Orthorhombic MoPtTi from first principles

This crystal was built from MoPtAl (Cmmm; itself made from TiAl2 by substitution) by replacing Al by Ti.

Method
The geometry is from r2SCAN (our DFT code, 500 eV cutoff) under symmetry constraints. Values from the hybrid HSE06 (our DFT code), PBEsol (our DFT code) and the hybrid HISS+SOC (our DFT code) follow a separate relaxation.

Computing times, on virtual CPUs of a shared AMD EPYC server
Method | k-points | One run
r2SCAN (our DFT code) | 10×10×9 | 72 s on 1 CPU
r2SCAN (VASP) | 10×10×9 | not given
PBEsol (our DFT code) | 10×10×9 | 48 s on 1 CPU
OFR2 (VASP) | 10×10×9 | not given
r2SCAN (our DFT code, second run) | 10×10×9 | 46 s on 1 CPU
HISS+SOC (our DFT code) | 8×8×7 | 2 min on 16 CPUs
HSE06 (our DFT code) | 8×8×7 | 40 s on 6 CPUs
One run is the wall time to compute the 6-atom cell from scratch, at fixed geometry with those k-points, plus any analysis of its bands, orbitals and charges, which differs between methods.

HSE06 tends to make a metal's bands too wide and its moments too large, so a GGA is often nearer to measurement. HISS+SOC tends to make a metal's bands too wide and its moments too large, so a GGA is often nearer to measurement. HISS is a doubly range-separated hybrid on PBE, with exact exchange only at middle range. The density of states is a broadened average over interpolated bands, and can be 20% or more from the value at the Fermi level itself.

Structure
The crystal is orthorhombic (Cmmm). Its primitive cell in JSON:
{"lattice_angstrom": [[1.8048, -6.2677, 0.0], [1.8048, 6.2677, 0.0], [0.0, 0.0, 4.1148]], "species": ["Ti", "Ti", "Mo", "Mo", "Pt", "Pt"], "fractional": [[0.6569, 0.3431, 0.5], [0.3431, 0.6569, 0.5], [0.8303, 0.1697, 0.0], [0.1697, 0.8303, 0.0], [0.5, 0.5, 0.0], [0.0, 0.0, 0.5]]}

Stability
At 0 K, PBEsol finds no imaginary vibration at the zone centre.

Properties
Property | r2SCAN | HSE06 | PBEsol | HISS+SOC
Formation energy (eV/atom) | −0.466 | −0.476 | −0.447 | n/a
Volume per atom (Å³) | 15.52 | 15.36 | 15.20 | 15.22
Bulk modulus (GPa) | n/a | n/a | 230 | n/a
Density of states at E_F (states/eV per atom) | 0.85 | 0.65 | 0.89 | 0.64
Shear modulus (GPa) | n/a | n/a | 67 | n/a
Debye temperature from elasticity (K) | n/a | n/a | 316 | n/a

It has no band gap in r2SCAN, and the states at the Fermi level are mainly Ti d and Mo d. It has none in HISS+SOC or HSE06 either. The machine-learned potential SevenNet-l3i5 disagrees on the shear modulus, giving 50 GPa.